Crystal record: CdScRhPt (F-43m)

CdScRhPt was built from MgScRhPt (F-43m) by replacing Mg by Cd.

r2SCAN: meta-GGA DFT (our DFT code), gave the structure
HSE06: hybrid DFT (our DFT code), relaxed for itself
PBEsol: plane-wave DFT (our DFT code), relaxed for itself
PET-MAD-S 1.6: machine-learned potential, relaxed for itself

Computing times, on virtual CPUs of a shared Intel Xeon server
Method | k-points | One run
r2SCAN (our DFT code) | 10×10×10 | 38 s on 1 CPU
r2SCAN (VASP) | 10×10×10 | not given
PBEsol (our DFT code) | 10×10×10 | 38 s on 1 CPU
OFR2 (VASP) | 10×10×10 | not given
LAK (VASP) | 10×10×10 | not given
HSE06 (our DFT code) | 8×8×8 | 66 s on 4 CPUs
PET-MAD-S 1.6 | n/a | under 1 s on 1 CPU
PBEsol+DMFT (w2dynamics) | 16×16×16 | not given
One run is the wall time to compute the 4-atom cell from scratch, at fixed geometry with those k-points, plus any analysis of its bands, orbitals and charges, which differs between methods. DMFT's k-points and times are for primitive cells, which can have fewer atoms, and one run covers its bands and all the iterations of its loop.

The Fermi velocity is from interpolated bands, which at times puts it 10 to 20% too low. HSE06 tends to make a metal's bands too wide and its moments too large, so a GGA is often nearer to measurement. The density of states is a broadened average over interpolated bands, and can be 20% or more from the value at the Fermi level itself.

The crystal is cubic, F-43m (No. 216), with a = 6.439 Å. Its sites are Cd 4b (0, 0, 1/2); Sc 4a (0, 0, 0); Rh 4c (1/4, 1/4, 1/4); Pt 4d (1/4, 1/4, 3/4).

Property | r2SCAN | HSE06 | PBEsol | PET-MAD-S 1.6
Formation energy (eV/atom) | −0.818 | −0.925 | −0.735 | −0.827
Volume per atom (Å³) | 16.68 | 16.66 | 16.33 | 16.72
Density of states at E_F (states/eV per atom) | 0.52 | 0.43 | 0.53 | n/a
Highest phonon at Γ (cm⁻¹) | n/a | 225 | 224 | 220
Mean Fermi velocity (10⁵ m/s) | 4.1 | 4.6 | 3.9 | n/a

It has no band gap in r2SCAN. It has none in HSE06 either. Dynamical mean-field theory (PBEsol+DMFT in w2dynamics; U = 4.5 eV and J = 0.67 eV on Rh d) describes the paramagnet at 600 K. Such results depend on U and J. The paramagnet is a Fermi liquid. It has a mass enhancement of 1.1 and no large unscreened d moment.

At 0 K, r2SCAN finds almost no stiffness against one strain.